Relaxed structures from a DFT study of P on Zn's site in ZnTe (F-43m)

They can include metastable forms and reference structures, such as a clean host or a free molecule. Learned potentials proposed many of the starting structures, and made any amorphous part.

A periodic cell (PTe64Zn63, charge -2, net moment 1 μB), relaxed in r2SCAN+rVV10:
128
Lattice="-12.1628 0 12.1628 0 12.1628 12.1628 -12.1628 12.1628 0" pbc="T T T"
Zn -11.491 9.782 2.249
Zn -6.093 3.062 3.037
Zn -3.238 0.143 3.105
Zn -9.104 6.06 3.076
Te -10.608 10.682 4.529
Te -13.711 13.728 4.534
Te -4.564 4.574 4.566
Te -7.581 7.609 4.559
Zn -9.157 9.104 6.048
Zn -12.22 12.15 6.012
Zn -3.037 3.066 6.095
Zn -6.069 6.102 6.101
Zn -6.089 12.154 6.08
Zn -12.16 18.223 6.072
Te -7.598 4.571 7.601
Te -10.663 7.578 7.574
Te -4.543 7.617 7.619
Te -13.703 10.625 7.565
Te -7.628 10.628 7.579
Te -16.724 13.687 7.597
Te -10.671 13.662 7.558
Te -13.694 16.748 7.631
Zn -9.061 0.029 9.081
Zn -6.062 3.065 9.126
Zn -9.14 6.097 9.114
Zn -12.158 9.125 9.084
Zn -6.087 9.152 9.119
Zn -15.2 12.158 9.101
Zn -9.139 12.171 9.095
Zn -12.152 15.197 9.105
Zn -15.162 18.314 9.185
Te -10.644 4.556 10.624
Te -13.682 7.599 10.62
Te -7.6 7.602 10.635
Te -16.721 10.643 10.635
Te -10.645 10.638 10.633
Te -4.568 10.683 10.611
Te -19.749 13.72 10.64
Te -13.686 13.682 10.635
Te -7.622 13.687 10.621
Te -16.708 16.743 10.645
Te -10.653 16.726 10.634
Te -13.678 19.865 10.701
Zn -12.164 6.07 12.146
Zn -15.199 9.116 12.146
Zn -6.152 6.02 12.169
Zn -9.116 9.124 12.16
Zn -3.212 9.111 12.202
Zn -18.266 12.164 12.152
Zn -12.161 12.167 12.154
Zn -6.089 12.178 12.152
Zn -21.365 15.155 12.201
Zn -15.198 15.215 12.171
Zn -9.13 15.21 12.154
Zn -12.185 18.265 12.159
P -12.309 23.169 12.679
Te -22.91 13.584 13.558
Te -4.599 13.769 13.625
Te -10.514 19.68 13.604
Te -13.687 4.56 13.671
Te -16.725 7.601 13.681
Te -10.644 7.598 13.677
Te -19.791 10.644 13.657
Te -13.684 10.64 13.681
Te -7.597 10.643 13.682
Te -16.724 13.679 13.676
Te -10.643 13.682 13.686
Te -19.813 16.677 13.685
Te -13.689 16.737 13.692
Te -7.607 16.723 13.683
Te -16.821 19.649 13.703
Te -14.256 22.442 14.216
Zn -21.314 12.284 15.146
Zn -24.272 15.155 15.107
Zn -15.196 6.079 15.196
Zn -12.159 9.123 15.203
Zn -18.257 9.156 15.171
Zn -15.202 12.174 15.207
Zn -9.113 12.166 15.207
Zn -18.228 15.224 15.2
Zn -12.16 15.223 15.203
Zn -21.299 18.231 15.208
Zn -18.245 21.273 15.208
Zn -15.15 18.311 15.288
Te -13.683 7.601 16.728
Te -16.721 10.636 16.723
Te -10.641 10.644 16.728
Te -19.735 13.689 16.71
Te -13.68 13.684 16.729
Te -7.6 13.692 16.727
Te -22.826 16.695 16.704
Te -16.711 16.726 16.723
Te -10.651 16.726 16.74
Te -19.782 19.75 16.727
Te -13.534 19.798 16.66
Te -16.793 22.8 16.791
Zn -15.138 21.201 18.134
Zn -21.288 15.184 18.214
Zn -9.133 15.211 18.244
Zn -18.245 18.231 18.236
Zn -12.278 18.222 18.239
Zn -21.295 21.271 18.249
Zn -15.18 9.147 18.265
Zn -12.153 12.173 18.267
Zn -6.117 12.158 18.273
Zn -15.224 15.194 18.255
Te -19.772 16.698 19.743
Te -16.69 19.755 19.715
Te -13.666 10.655 19.792
Te -16.722 13.65 19.77
Te -10.638 13.704 19.776
Te -13.693 16.677 19.787
Te -22.818 19.743 19.759
Te -19.756 22.79 19.757
Zn -18.191 21.275 21.236
Zn -18.234 15.198 21.264
Zn -21.281 18.23 21.265
Zn -15.211 18.229 21.261
Zn -24.248 21.34 21.319
Zn -15.109 12.27 21.352
Zn -12.237 15.147 21.354
Te -19.662 19.693 22.735
Te -22.635 22.796 22.728
Te -16.702 16.695 22.792
Te -13.536 13.572 22.926
Zn -15.101 15.16 24.21
Zn -21.192 21.217 24.194
Zn -18.206 18.205 24.322

A periodic cell (PTe27Zn26, charge -2, net moment 1 μB), relaxed in r2SCAN+rVV10:
54
Lattice="9.1221 0 -9.1221 0 9.1221 -9.1221 9.1221 9.1221 0" pbc="T T T"
Zn 15.062 15.149 -18.144
Te 10.487 10.461 -16.929
Te 13.56 13.623 -16.664
Te 16.508 16.715 -16.646
Zn 12.082 9.238 -15.302
Zn 9.331 12.111 -15.311
Zn 15.178 12.181 -15.182
Zn 18.139 15.278 -15.217
Zn 12.071 15.144 -15.104
Te 10.607 7.646 -13.718
Te 7.611 10.705 -13.73
Te 13.631 10.651 -13.704
Te 10.485 13.693 -13.661
Te 16.732 13.663 -13.668
Te 13.723 16.731 -13.745
Zn 12.12 12.263 -12.257
Zn 12.13 6.165 -12.164
Zn 9.095 9.187 -12.184
Zn 15.196 15.202 -12.167
Zn 9.053 3.023 -12.068
Zn 15.216 9.282 -12.133
Te 11.25 16.438 -11.257
Te 7.602 7.617 -10.656
Te 10.633 10.689 -10.656
Te 13.79 13.568 -10.653
Te 10.639 4.591 -10.64
Te 13.679 7.634 -10.635
Te 4.614 10.746 -10.613
Te 7.485 13.666 -10.591
Te 16.882 10.494 -10.543
P 9.369 16.809 -9.421
Zn 6.239 2.972 -9.188
Zn 3.197 6.132 -9.21
Zn 9.112 6.108 -9.099
Zn 6.108 9.164 -9.125
Zn 12.154 9.17 -9.119
Zn 9.13 12.228 -9.122
Zn 12.039 2.989 -9.049
Te 10.627 13.838 -7.683
Te 7.632 4.551 -7.585
Te 4.598 7.644 -7.588
Te 10.654 7.619 -7.58
Te 7.633 10.67 -7.576
Te 13.664 10.725 -7.627
Zn 2.999 3.182 -6.178
Zn 6.026 0.091 -6.067
Zn 6.128 6.106 -6.073
Zn 9.174 9.162 -6.034
Te 4.534 4.626 -4.581
Te 10.667 10.766 -4.592
Te 7.595 7.67 -4.524
Zn 3.233 0.246 -3.172
Zn 6.085 3.094 -3.103
Zn 8.526 6.823 -2.24

A periodic cell (PTe64Zn63, charge -2, net moment 1 μB), relaxed in r2SCAN+rVV10:
128
Lattice="-12.1628 0 12.1628 0 12.1628 12.1628 -12.1628 12.1628 0" pbc="T T T"
Zn -3.107 0.021 3.085
Te -7.621 7.61 4.544
Te -10.664 10.653 4.532
Te -13.692 13.701 4.549
Te -4.567 4.566 4.561
Zn -3.034 3.045 6.08
Zn -6.097 6.094 6.064
Zn -9.151 9.143 6.058
Zn -3.002 9.095 6.116
Zn -6.076 12.146 6.08
Zn -12.177 12.172 6.058
Te -7.603 4.567 7.598
Te -10.646 7.598 7.598
Te -4.579 7.599 7.605
Te -13.688 10.64 7.596
Te -7.609 10.631 7.603
Te -16.728 13.687 7.598
Te -10.65 13.682 7.598
Te -13.674 16.722 7.579
Zn -8.925 0.14 9.05
Zn -6.073 3.057 9.126
Zn -9.136 6.073 9.13
Zn -3.057 6.052 9.088
Zn -12.172 9.12 9.121
Zn -6.073 9.145 9.149
Zn -15.215 12.162 9.118
Zn -9.127 12.171 9.118
Zn -12.169 15.221 9.123
Zn -6.1 15.218 9.123
Zn -0.668 9.781 9.914
Te -13.686 7.594 10.647
Te -7.607 7.596 10.646
Te -16.732 10.636 10.64
Te -10.643 10.636 10.645
Te -13.684 13.677 10.642
Te -16.724 16.716 10.645
Te -10.638 16.734 10.634
Te -10.643 4.552 10.655
Te -4.539 10.636 10.663
Te -7.603 13.677 10.651
Te -19.731 13.764 10.7
Te -13.812 19.679 10.717
P -12.01 23.15 11.66
Zn -21.127 9.102 12.122
Zn -12.169 6.063 12.174
Zn -15.211 9.121 12.162
Zn -9.131 9.112 12.181
Zn -18.25 12.163 12.166
Zn -12.166 12.162 12.17
Zn -6.061 12.158 12.171
Zn -15.2 15.204 12.172
Zn -9.131 15.211 12.155
Zn -18.284 18.201 12.163
Zn -12.146 18.262 12.165
Zn -21.389 15.161 12.278
Zn -15.301 21.213 12.289
Te -22.952 13.574 13.566
Te -10.655 19.86 13.627
Te -13.686 4.553 13.698
Te -16.723 7.595 13.688
Te -10.649 7.591 13.702
Te -13.683 10.634 13.691
Te -7.605 10.639 13.692
Te -19.765 10.674 13.712
Te -16.712 13.675 13.695
Te -10.645 13.679 13.692
Te -4.577 13.712 13.686
Te -19.786 16.694 13.696
Te -13.675 16.722 13.691
Te -7.617 16.737 13.682
Te -16.828 19.686 13.751
Te -13.86 22.79 13.76
Zn -21.382 12.266 15.133
Zn -24.259 15.146 15.132
Zn -9.168 18.308 15.14
Zn -15.19 6.091 15.209
Zn -18.244 9.143 15.202
Zn -12.169 9.121 15.237
Zn -15.197 12.162 15.227
Zn -9.13 12.153 15.223
Zn -18.255 15.188 15.215
Zn -12.179 15.193 15.222
Zn -6.101 15.221 15.2
Zn -21.282 18.225 15.224
Zn -15.214 18.223 15.222
Zn -18.299 21.268 15.249
Zn -12.25 21.335 15.174
Te -13.663 7.57 16.748
Te -16.7 10.617 16.745
Te -19.767 13.645 16.716
Te -7.601 13.684 16.727
Te -22.801 16.669 16.696
Te -16.72 16.688 16.742
Te -10.636 16.742 16.697
Te -13.675 19.733 16.731
Te -16.736 22.779 16.734
Te -10.626 10.62 16.759
Te -13.663 13.655 16.764
Te -19.799 19.746 16.769
Zn -21.267 15.187 18.227
Zn -9.133 15.22 18.232
Zn -24.208 18.22 18.247
Zn -18.245 18.223 18.247
Zn -15.198 21.262 18.24
Zn -18.21 24.315 18.214
Zn -12.117 12.142 18.308
Zn -15.204 15.178 18.273
Zn -12.169 18.217 18.256
Zn -21.353 21.197 18.348
Te -19.694 22.79 19.695
Te -13.72 10.676 19.798
Te -16.755 13.682 19.779
Te -10.623 13.716 19.788
Te -19.779 16.716 19.765
Te -13.663 16.685 19.786
Te -16.708 19.738 19.763
Te -22.956 19.798 19.83
Zn -21.343 18.302 21.194
Zn -15.177 12.282 21.344
Zn -15.193 18.22 21.28
Zn -18.25 21.258 21.28
Zn -12.223 15.142 21.382
Te -22.233 22.438 22.268
Te -16.678 16.669 22.804
Te -19.676 19.639 22.786
Te -13.581 13.574 22.936
Zn -15.128 15.149 24.286
Zn -18.176 18.175 24.322

A periodic cell (PTe27Zn26, charge -2, net moment 1 μB), relaxed in r2SCAN+rVV10 with forces of up to 0.11 eV/Å left:
54
Lattice="9.1221 0 -9.1221 0 9.1221 -9.1221 9.1221 9.1221 0" pbc="T T T"
P 17.333 18.009 -17.424
Te 10.559 10.639 -16.833
Te 13.563 13.561 -16.728
Te 16.237 16.089 -16.206
Zn 12.096 9.21 -15.3
Zn 9.236 12.214 -15.227
Zn 15.175 12.159 -15.192
Zn 12.258 15.267 -15.137
Te 10.627 7.589 -13.747
Te 13.657 10.602 -13.68
Te 7.651 10.722 -13.676
Te 10.676 13.745 -13.676
Te 13.737 16.875 -13.748
Te 16.711 13.564 -13.585
Zn 15.131 15.269 -12.267
Zn 12.181 6.147 -12.177
Zn 9.115 9.105 -12.204
Zn 12.168 12.184 -12.183
Zn 15.28 9.212 -12.114
Zn 9.222 15.3 -12.114
Zn 12.123 18.015 -12.13
Te 10.666 4.593 -10.678
Te 7.589 7.594 -10.674
Te 4.528 10.622 -10.704
Te 10.651 10.616 -10.668
Te 7.632 13.672 -10.687
Te 13.651 13.756 -10.698
Te 13.746 7.592 -10.626
Te 16.794 10.676 -10.595
Te 10.509 16.86 -10.518
Zn 15.197 12.235 -9.25
Zn 6.067 9.156 -9.165
Zn 12.102 15.304 -9.229
Zn 9.139 6.106 -9.14
Zn 12.196 9.112 -9.128
Zn 9.122 12.159 -9.135
Zn 6.011 15.02 -9.147
Te 13.655 10.734 -7.668
Te 7.604 4.578 -7.622
Te 4.546 7.619 -7.632
Te 10.669 7.601 -7.601
Te 7.599 10.641 -7.61
Te 10.684 13.661 -7.647
Zn 6.772 0.654 -6.799
Zn 3.035 3.053 -6.059
Zn 6.106 6.139 -6.112
Zn 9.154 9.156 -6.079
Zn 9.175 14.999 -6.007
Te 4.573 4.596 -4.581
Te 7.62 7.623 -4.556
Te 10.69 10.62 -4.539
Zn 0.028 2.988 -3.01
Zn 6.057 3.053 -3.044
Zn 2.987 2.977 -0.036

A periodic cell (PTe64Zn63, charge -2, net moment 1 μB), relaxed in r2SCAN+rVV10:
128
Lattice="-12.1628 0 12.1628 0 12.1628 12.1628 -12.1628 12.1628 0" pbc="T T T"
Zn -2.362 0.659 2.353
Zn -6.09 3.046 3.066
Te -10.66 10.623 4.494
Te -4.556 4.58 4.56
Te -7.602 7.606 4.558
Te -13.621 13.77 4.591
Zn -12.166 12.13 6.04
Zn -3.059 3.042 6.084
Zn -12.147 6.011 6.143
Zn -6.078 6.097 6.086
Zn -9.143 9.148 6.055
Te -7.594 4.563 7.598
Te -10.635 7.605 7.599
Te -4.553 7.61 7.608
Te -13.694 10.629 7.575
Te -7.598 10.634 7.602
Te -16.738 13.672 7.589
Te -10.643 13.666 7.578
Te -13.682 16.718 7.593
Zn -9.113 6.094 9.119
Zn -12.172 9.129 9.108
Zn -6.049 9.154 9.149
Zn -15.202 12.166 9.095
Zn -9.115 12.174 9.115
Zn -18.244 15.184 9.117
Zn -12.154 15.197 9.107
Zn -15.188 18.241 9.116
Te -10.616 4.566 10.624
Te -13.674 7.599 10.639
Te -7.593 7.608 10.64
Te -16.72 10.644 10.633
Te -10.636 10.64 10.638
Te -19.772 13.673 10.616
Te -13.683 13.68 10.636
Te -7.577 13.666 10.644
Te -16.724 16.717 10.632
Te -10.63 16.707 10.633
Te -13.631 19.739 10.587
Te -4.489 10.625 10.669
Zn -15.205 9.124 12.148
Zn -18.263 12.17 12.147
Zn -15.268 21.06 12.12
Zn -6.141 6.013 12.155
Zn -18.257 6.104 12.159
Zn -12.153 6.056 12.153
Zn -9.106 9.129 12.174
Zn -6.041 12.131 12.168
Zn -12.156 12.167 12.158
Zn -21.287 15.178 12.172
Zn -15.204 15.209 12.162
Zn -9.107 15.195 12.155
Zn -12.155 18.241 12.16
P -13.055 24.103 13.036
Te -22.838 13.698 13.592
Te -4.599 13.776 13.624
Te -10.582 19.741 13.635
Te -13.671 4.539 13.671
Te -16.72 7.607 13.685
Te -10.638 7.599 13.676
Te -19.78 10.645 13.665
Te -13.68 10.639 13.682
Te -7.574 10.629 13.697
Te -16.725 13.679 13.679
Te -10.634 13.679 13.686
Te -19.785 16.69 13.691
Te -13.682 16.723 13.685
Te -7.594 16.718 13.684
Te -16.836 19.646 13.705
Te -14.164 22.155 14.168
Zn -21.348 12.228 15.111
Zn -15.175 6.072 15.176
Zn -18.26 9.144 15.186
Zn -12.147 9.125 15.206
Zn -15.202 12.169 15.203
Zn -9.093 12.166 15.204
Zn -24.196 15.226 15.187
Zn -18.262 15.184 15.211
Zn -12.161 15.208 15.206
Zn -15.218 18.228 15.225
Zn -9.113 18.24 15.193
Zn -21.25 18.269 15.199
Zn -12.113 21.064 15.273
Zn -18.16 21.343 15.287
Te -13.684 7.607 16.722
Te -16.722 10.642 16.724
Te -10.631 10.644 16.723
Te -19.787 13.655 16.715
Te -13.676 13.678 16.728
Te -7.587 13.671 16.744
Te -16.735 16.685 16.74
Te -10.626 16.712 16.727
Te -22.766 16.778 16.742
Te -19.739 19.778 16.724
Te -16.665 22.955 16.666
Te -13.697 19.646 16.841
Zn -18.246 12.175 18.245
Zn -21.278 15.208 18.231
Zn -18.241 18.245 18.242
Zn -21.272 21.272 18.246
Zn -15.284 21.343 18.159
Zn -18.242 24.229 18.245
Zn -12.157 6.099 18.253
Zn -15.183 9.145 18.261
Zn -12.145 12.17 18.266
Zn -15.209 15.183 18.264
Zn -9.115 15.182 18.251
Te -16.72 19.779 19.74
Te -13.663 10.646 19.784
Te -16.716 13.655 19.788
Te -10.614 13.672 19.781
Te -19.761 16.717 19.762
Te -13.688 16.693 19.786
Te -22.804 19.768 19.77
Te -19.781 22.785 19.784
Zn -15.114 12.229 21.347
Zn -18.231 15.209 21.279
Zn -12.163 15.187 21.29
Zn -21.276 18.252 21.276
Zn -15.198 18.27 21.25
Zn -18.243 21.272 21.272
Zn -24.211 21.372 21.335
Zn -21.335 24.217 21.341
Te -13.6 13.708 22.832
Te -16.745 16.784 22.768
Te -19.772 19.771 22.805
Te -22.917 22.94 22.916
Zn -15.196 15.231 24.198
Zn -21.335 21.375 24.212

A periodic cell (PTe64Zn63, net moment 1 μB), relaxed in r2SCAN+rVV10:
128
Lattice="-12.1628 0 12.1628 0 12.1628 12.1628 -12.1628 12.1628 0" pbc="T T T"
P -11.63 11.575 0.526
Zn -9.148 6.134 3.013
Zn -3.162 0.072 3.107
Zn -0.074 3.064 3.05
Zn -9.082 12.163 3.079
Te -4.562 4.565 4.559
Te -7.606 7.611 4.555
Te -10.655 10.645 4.554
Te -13.703 13.684 4.579
Zn -9.126 3.068 6.056
Zn -3.048 3.065 6.098
Zn -12.165 6.048 6.116
Zn -6.084 6.093 6.076
Zn -9.13 9.129 6.077
Zn -6.049 12.149 6.113
Zn -12.168 12.161 6.088
Zn -9.122 15.193 6.082
Te -7.602 4.568 7.598
Te -10.647 7.604 7.601
Te -4.562 7.607 7.6
Te -13.686 10.638 7.602
Te -7.606 10.639 7.606
Te -16.723 13.683 7.601
Te -10.649 13.682 7.604
Te -13.682 16.738 7.61
Zn -9.053 0.078 8.998
Zn -6.062 3.067 9.112
Zn -9.127 6.086 9.119
Zn -3.03 6.116 9.128
Zn -12.168 9.12 9.125
Zn -6.083 9.125 9.127
Zn -15.205 12.165 9.119
Zn -9.126 12.167 9.125
Zn -12.166 15.211 9.123
Te -10.666 4.557 10.614
Te -13.683 7.594 10.642
Te -7.605 7.597 10.645
Te -16.722 10.638 10.638
Te -10.646 10.639 10.643
Te -4.565 10.651 10.636
Te -19.742 13.686 10.621
Te -13.685 13.683 10.64
Te -7.605 13.683 10.642
Te -16.713 16.741 10.641
Te -10.644 16.729 10.641
Te -13.673 19.793 10.65
Zn -9.107 3.07 12.083
Zn -18.207 6.047 12.159
Zn -12.162 6.073 12.162
Zn -6.095 6.071 12.162
Zn -15.2 9.12 12.157
Zn -9.126 9.122 12.162
Zn -3.093 9.11 12.153
Zn -18.235 12.16 12.157
Zn -12.164 12.166 12.161
Zn -6.089 12.16 12.167
Zn -15.202 15.213 12.157
Zn -9.124 15.209 12.16
Zn -12.16 18.258 12.165
Te -13.708 4.555 13.658
Te -16.722 7.603 13.678
Te -10.646 7.596 13.679
Te -19.771 10.645 13.671
Te -13.682 10.639 13.68
Te -7.606 10.638 13.685
Te -22.741 13.749 13.738
Te -16.72 13.683 13.676
Te -10.643 13.684 13.682
Te -4.586 13.717 13.665
Te -19.773 16.701 13.674
Te -13.684 16.73 13.68
Te -7.619 16.746 13.68
Te -16.742 19.742 13.692
Te -10.666 19.823 13.658
Te -13.867 22.743 13.841
Zn -15.204 6.084 15.197
Zn -9.139 6.062 15.186
Zn -18.246 9.13 15.195
Zn -12.163 9.121 15.199
Zn -6.104 9.107 15.2
Zn -15.2 12.167 15.199
Zn -9.123 12.166 15.202
Zn -18.242 15.195 15.203
Zn -12.166 15.209 15.2
Zn -6.105 15.229 15.198
Zn -15.208 18.235 15.209
Zn -12.211 21.264 15.248
Te -13.679 7.596 16.72
Te -16.719 10.639 16.719
Te -10.64 10.638 16.719
Te -13.682 13.684 16.72
Te -7.6 13.683 16.725
Te -22.813 16.699 16.713
Te -16.724 16.709 16.725
Te -10.645 16.746 16.703
Te -19.776 19.732 16.712
Te -16.751 22.779 16.738
Te -19.729 13.675 16.757
Te -13.697 19.722 16.766
Zn -12.162 6.07 18.229
Zn -15.198 9.124 18.242
Zn -9.126 9.107 18.222
Zn -12.156 12.161 18.236
Zn -6.084 12.161 18.241
Zn -18.246 18.231 18.242
Zn -15.205 15.194 18.255
Zn -15.207 21.274 18.255
Te -10.659 13.719 19.737
Te -22.796 19.743 19.747
Te -19.75 22.779 19.737
Te -13.689 10.652 19.759
Te -16.694 13.663 19.793
Te -19.763 16.707 19.762
Te -13.677 16.684 19.792
Te -16.72 19.741 19.766
Zn -12.171 9.113 21.233
Zn -18.233 15.193 21.282
Zn -21.278 18.234 21.279
Zn -15.2 18.223 21.287
Zn -18.232 21.274 21.279
Zn -15.128 12.212 21.36
Zn -12.235 15.119 21.357
Te -22.64 22.745 22.622
Te -16.693 16.683 22.81
Te -19.72 19.721 22.79
Te -13.538 13.526 22.949
Zn -15.131 15.118 24.254
Zn -21.235 21.261 24.277

A periodic cell (PTe27Zn26, net moment 1 μB), relaxed in r2SCAN+rVV10 with forces of up to 0.12 eV/Å left:
54
Lattice="9.1221 0 -9.1221 0 9.1221 -9.1221 9.1221 9.1221 0" pbc="T T T"
Zn 15.252 15.243 -18.193
Te 16.768 16.786 -16.757
Te 10.645 10.71 -16.745
Te 13.706 13.685 -16.73
Zn 12.175 15.195 -15.212
Zn 18.201 15.239 -15.244
Zn 15.239 18.185 -15.223
Te 10.632 7.594 -13.697
Te 7.575 10.622 -13.674
Te 13.686 10.618 -13.709
Te 10.65 13.637 -13.724
Te 16.73 13.691 -13.707
Te 13.723 16.689 -13.713
Zn 9.143 3.112 -12.177
Zn 6.105 6.075 -12.165
Zn 12.186 6.129 -12.16
Zn 3.12 9.096 -12.2
Zn 9.131 9.131 -12.169
Zn 12.167 12.145 -12.176
Zn 9.138 15.146 -12.176
Zn 15.22 9.141 -12.135
Zn 6.088 12.173 -12.142
Te 10.876 16.527 -10.773
Te 13.71 13.643 -10.662
Te 10.659 4.599 -10.643
Te 7.605 7.603 -10.647
Te 13.71 7.611 -10.619
Te 4.563 10.634 -10.639
Te 10.651 10.631 -10.643
Te 16.654 10.819 -10.644
Te 7.612 13.68 -10.621
Zn 3.105 5.976 -9.067
Zn 9.132 6.111 -9.119
Zn 6.087 9.128 -9.122
Zn 12.178 9.135 -9.113
Zn 9.137 12.156 -9.119
Zn 6.005 3.091 -9.014
Te 7.592 4.603 -7.583
Te 4.574 7.584 -7.605
Te 10.653 7.606 -7.59
Te 7.614 10.626 -7.596
Te 10.637 13.658 -7.57
Te 13.669 10.623 -7.544
Zn 9.046 3.048 -6.061
Zn 3.027 9.095 -6.105
Zn 9.142 9.133 -6.061
Zn 6.092 12.162 -6.088
Zn 3.027 3.033 -6.028
Zn 6.087 6.117 -6.03
Te 4.564 4.565 -4.538
Te 7.634 7.608 -4.519
Te 10.644 10.625 -4.504
P 0.292 0.216 -0.38
Zn 3.073 3.087 -0.025

A periodic cell (PTe27Zn26, net moment 1 μB), relaxed in r2SCAN+rVV10:
54
Lattice="9.1221 0 -9.1221 0 9.1221 -9.1221 9.1221 9.1221 0" pbc="T T T"
Te 10.697 10.741 -16.767
Te 13.656 13.641 -16.721
Te 16.619 16.534 -16.632
Zn 15.175 18.191 -15.186
Te 10.613 7.579 -13.698
Te 7.616 10.619 -13.742
Te 13.659 10.612 -13.672
Te 16.704 13.627 -13.657
Te 10.631 13.702 -13.661
Te 13.646 16.698 -13.662
Zn 9.104 9.129 -12.172
Zn 6.114 12.144 -12.209
Zn 12.139 12.166 -12.163
Zn 15.182 15.196 -12.16
Zn 9.213 15.279 -12.081
Zn 12.082 18.128 -12.099
Te 10.644 4.604 -10.668
Te 7.583 7.598 -10.657
Te 4.574 10.6 -10.724
Te 16.714 10.729 -10.67
Te 7.619 13.658 -10.682
Te 13.623 13.714 -10.651
Te 13.67 7.577 -10.625
Te 10.631 10.625 -10.646
Te 10.487 16.88 -10.505
Zn 6.054 15.113 -9.171
Zn 12.055 15.285 -9.218
Zn 6.028 3.115 -9.133
Zn 9.104 6.109 -9.12
Zn 6.058 9.125 -9.129
Zn 12.155 9.131 -9.11
Zn 9.106 12.158 -9.12
P 8.348 0.767 -8.345
Te 7.584 4.585 -7.609
Te 4.53 7.581 -7.637
Te 10.634 7.599 -7.597
Te 7.588 10.619 -7.609
Te 13.714 10.622 -7.616
Te 10.663 13.656 -7.63
Zn 9.13 3.097 -6.089
Zn 6.069 6.118 -6.086
Zn 12.148 6.076 -6.076
Zn 3.021 9.073 -6.1
Zn 9.103 9.125 -6.07
Zn 6.067 12.128 -6.083
Zn 12.175 12.143 -6.105
Zn 9.151 15.1 -6.057
Te 4.569 4.545 -4.587
Te 10.681 10.6 -4.576
Te 7.616 7.58 -4.541
Zn 0.101 3.054 -3.097
Zn 3.062 6.091 -3.086
Zn 6.073 9.062 -3.032
Zn 3.128 3.087 -0.156

A periodic cell (PTe27Zn26, charge +1), relaxed in HSE06:
54
Lattice="9.1221 0 -9.1221 0 9.1221 -9.1221 9.1221 9.1221 0" pbc="T T T"
Zn 15.167 15.188 -18.207
Te 10.544 10.573 -16.813
Te 13.641 13.624 -16.713
Te 16.57 16.709 -16.55
Zn 9.1 6.058 -15.156
Te 10.616 7.588 -13.664
Te 13.663 10.594 -13.683
Te 10.63 13.625 -13.706
Te 16.702 13.633 -13.651
Te 13.676 16.659 -13.677
Te 7.58 10.646 -13.639
Zn 12.173 6.095 -12.159
Zn 12.156 12.14 -12.16
Zn 9.141 15.196 -12.176
Zn 6.093 6.068 -12.133
Zn 9.116 9.129 -12.139
Te 10.798 16.722 -10.77
Te 10.635 4.575 -10.637
Te 7.595 7.596 -10.635
Te 13.676 7.595 -10.611
Te 4.592 10.648 -10.648
Te 10.633 10.642 -10.63
Te 16.774 10.632 -10.576
Te 13.698 13.633 -10.641
Te 7.618 13.727 -10.609
Zn 3.071 6.064 -9.123
Zn 9.12 6.104 -9.114
Zn 6.094 9.132 -9.114
Zn 12.145 9.128 -9.113
Zn 9.119 12.171 -9.113
P 9.082 18.112 -9.134
Zn 6.058 3.052 -9.041
Te 7.596 4.578 -7.594
Te 4.567 7.593 -7.613
Te 10.639 7.596 -7.592
Te 7.601 10.646 -7.597
Te 13.644 10.647 -7.58
Te 10.617 13.721 -7.611
Zn 9.04 3.033 -6.071
Zn 3.021 3.096 -6.089
Zn 6.076 6.101 -6.058
Zn 12.135 6.061 -6.088
Zn 3.019 9.055 -6.086
Zn 9.12 9.131 -6.087
Zn 6.066 12.136 -6.071
Zn 5.983 0.067 -5.979
Te 4.559 4.569 -4.554
Te 7.621 7.601 -4.551
Te 10.649 10.648 -4.584
Zn 3.129 0.069 -3.123
Zn 0.061 3.051 -3.05
Zn 6.099 3.102 -3.012
Zn 6.082 9.076 -3.023
Zn 3.038 3.034 -0.067

A periodic cell (PTe27Zn26, net moment 1 μB), relaxed in HSE06:
54
Lattice="9.1221 0 -9.1221 0 9.1221 -9.1221 9.1221 9.1221 0" pbc="T T T"
Zn 12.085 12.08 -18.171
Zn 15.145 15.194 -18.171
Te 10.481 10.48 -16.871
Te 13.633 13.619 -16.702
Te 16.521 16.699 -16.513
Zn 12.08 9.168 -15.272
Zn 9.184 12.082 -15.265
Zn 15.195 12.159 -15.176
Zn 12.167 15.192 -15.181
Zn 9.106 6.098 -15.138
Te 10.639 7.621 -13.66
Te 13.645 10.613 -13.705
Te 10.646 13.623 -13.714
Te 7.62 10.702 -13.624
Te 16.732 13.639 -13.632
Te 13.707 16.686 -13.648
Zn 15.171 9.123 -12.177
Zn 12.175 12.161 -12.157
Zn 9.183 15.2 -12.196
Zn 6.116 6.073 -12.115
Zn 12.161 6.113 -12.134
Zn 9.123 9.144 -12.135
Zn 6.125 12.258 -12.105
Te 10.847 16.695 -10.819
Te 10.665 4.564 -10.6
Te 7.616 7.608 -10.613
Te 13.685 7.614 -10.605
Te 16.711 10.624 -10.627
Te 4.607 10.701 -10.609
Te 10.644 10.661 -10.613
Te 13.723 13.637 -10.621
Te 7.64 13.774 -10.587
Zn 3.1 6.095 -9.121
Zn 9.131 6.09 -9.096
Zn 6.094 9.143 -9.104
Zn 12.158 9.143 -9.094
Zn 9.131 12.198 -9.098
Zn 6.098 3.053 -9.03
Te 7.629 4.566 -7.558
Te 4.574 7.619 -7.585
Te 10.654 7.603 -7.573
Te 7.617 10.66 -7.583
Te 13.657 10.668 -7.557
Te 10.633 13.754 -7.598
Zn 3.031 3.124 -6.07
Zn 6.097 6.113 -6.059
Zn 9.136 9.143 -6.066
Zn 6.014 0.114 -5.934
Te 10.672 10.665 -4.563
Te 4.572 4.597 -4.532
Te 7.626 7.616 -4.537
Zn 3.175 0.106 -3.088
Zn 0.07 3.048 -3.005
P 8.699 8.559 -0.399
